Relaxed structures: V

The amount of Ti in V was varied, by putting it in place of one V atom in cells of 32, 16 and 8 atoms. In each cell the atoms and the lattice relaxed.

V (Im-3m), relaxed in BLYP (Quantum ESPRESSO):
{"group": "Im-3m", "cell": {"a": 3.025}, "sites": [["V", "2a", 0, 0, 0]]}

V (Im-3m), relaxed in r2SCAN+D3(BJ) (our DFT code):
{"group": "Im-3m", "cell": {"a": 2.962}, "sites": [["V", "2a", 0, 0, 0]]}

V (Im-3m), relaxed in r2SCAN-L (VASP):
{"group": "Im-3m", "cell": {"a": 2.993}, "sites": [["V", "2a", 0, 0, 0]]}

Ti substituting for V in V (Im-3m), 3.12% Ti, relaxed in r2SCAN (our DFT code):
{"group": "Fm-3m", "cell": {"a": 11.963}, "sites": [["Ti", "4a", 0, 0, 0], ["V", "4b", 0, 0, 0.5], ["V", "8c", 0.25, 0.25, 0.25], ["V", "24d", 0, 0.25, 0.25], ["V", "24e", 0, 0, 0.2497], ["V", "32f", 0.1242, 0.1242, 0.3758], ["V", "32f", 0.128, 0.128, 0.128]]}

Ti substituting for V in V (Im-3m), 3.12% Ti, relaxed in PBEsol (our DFT code):
{"group": "Fm-3m", "cell": {"a": 11.863}, "sites": [["Ti", "4a", 0, 0, 0], ["V", "4b", 0, 0, 0.5], ["V", "8c", 0.25, 0.25, 0.25], ["V", "24d", 0, 0.25, 0.25], ["V", "24e", 0, 0, 0.2499], ["V", "32f", 0.1243, 0.1243, 0.3757], ["V", "32f", 0.1277, 0.1277, 0.1277]]}

Ti substituting for V in V (Im-3m), 3.12% Ti, relaxed in r2SCAN+D3(BJ) (our DFT code):
{"group": "Fm-3m", "cell": {"a": 11.877}, "sites": [["Ti", "4a", 0, 0, 0], ["V", "4b", 0, 0, 0.5], ["V", "8c", 0.25, 0.25, 0.25], ["V", "24d", 0, 0.25, 0.25], ["V", "24e", 0, 0, 0.2495], ["V", "32f", 0.1242, 0.1242, 0.3758], ["V", "32f", 0.1279, 0.1279, 0.1279]]}

Ti substituting for V in V (Im-3m), 3.12% Ti, relaxed in r2SCAN-L (VASP):
{"group": "Fm-3m", "cell": {"a": 11.998}, "sites": [["Ti", "4a", 0, 0, 0], ["V", "4b", 0, 0, 0.5], ["V", "8c", 0.25, 0.25, 0.25], ["V", "24d", 0, 0.25, 0.25], ["V", "24e", 0, 0, 0.2495], ["V", "32f", 0.1243, 0.1243, 0.3757], ["V", "32f", 0.1278, 0.1278, 0.1278]]}

Ti substituting for V in V (Im-3m), 6.25% Ti, relaxed in r2SCAN (our DFT code):
{"group": "Pm-3m", "cell": {"a": 5.998}, "sites": [["Ti", "1a", 0, 0, 0], ["V", "1b", 0.5, 0.5, 0.5], ["V", "3c", 0, 0.5, 0.5], ["V", "3d", 0, 0, 0.5], ["V", "8g", 0.2546, 0.2546, 0.2546]]}

Ti substituting for V in V (Im-3m), 6.25% Ti, relaxed in PBEsol (our DFT code):
{"group": "Pm-3m", "cell": {"a": 5.948}, "sites": [["Ti", "1a", 0, 0, 0], ["V", "1b", 0.5, 0.5, 0.5], ["V", "3c", 0, 0.5, 0.5], ["V", "3d", 0, 0, 0.5], ["V", "8g", 0.2542, 0.2542, 0.2542]]}

Ti substituting for V in V (Im-3m), 6.25% Ti, relaxed in r2SCAN+D3(BJ) (our DFT code):
{"group": "Pm-3m", "cell": {"a": 5.955}, "sites": [["Ti", "1a", 0, 0, 0], ["V", "1b", 0.5, 0.5, 0.5], ["V", "3c", 0, 0.5, 0.5], ["V", "3d", 0, 0, 0.5], ["V", "8g", 0.2544, 0.2544, 0.2544]]}

Ti substituting for V in V (Im-3m), 6.25% Ti, relaxed in r2SCAN-L (VASP):
{"group": "Pm-3m", "cell": {"a": 6.017}, "sites": [["Ti", "1a", 0, 0, 0], ["V", "1b", 0.5, 0.5, 0.5], ["V", "3c", 0, 0.5, 0.5], ["V", "3d", 0, 0, 0.5], ["V", "8g", 0.2543, 0.2543, 0.2543]]}

Ti substituting for V in V (Im-3m), 12.5% Ti, relaxed in r2SCAN (our DFT code):
{"group": "Im-3m", "cell": {"a": 6.03}, "sites": [["Ti", "2a", 0, 0, 0], ["V", "6b", 0, 0, 0.5], ["V", "8c", 0.25, 0.25, 0.25]]}

Ti substituting for V in V (Im-3m), 12.5% Ti, relaxed in PBEsol (our DFT code):
{"group": "Im-3m", "cell": {"a": 5.976}, "sites": [["Ti", "2a", 0, 0, 0], ["V", "6b", 0, 0, 0.5], ["V", "8c", 0.25, 0.25, 0.25]]}

Ti substituting for V in V (Im-3m), 12.5% Ti, relaxed in BLYP (Quantum ESPRESSO):
{"group": "Im-3m", "cell": {"a": 6.109}, "sites": [["Ti", "2a", 0, 0, 0], ["V", "6b", 0, 0, 0.5], ["V", "8c", 0.25, 0.25, 0.25]]}

Ti substituting for V in V (Im-3m), 12.5% Ti, relaxed in r2SCAN+D3(BJ) (our DFT code):
{"group": "Im-3m", "cell": {"a": 5.985}, "sites": [["Ti", "2a", 0, 0, 0], ["V", "6b", 0, 0, 0.5], ["V", "8c", 0.25, 0.25, 0.25]]}

Ti substituting for V in V (Im-3m), 12.5% Ti, relaxed in r2SCAN-L (VASP):
{"group": "Im-3m", "cell": {"a": 6.045}, "sites": [["Ti", "2a", 0, 0, 0], ["V", "6b", 0, 0, 0.5], ["V", "8c", 0.25, 0.25, 0.25]]}
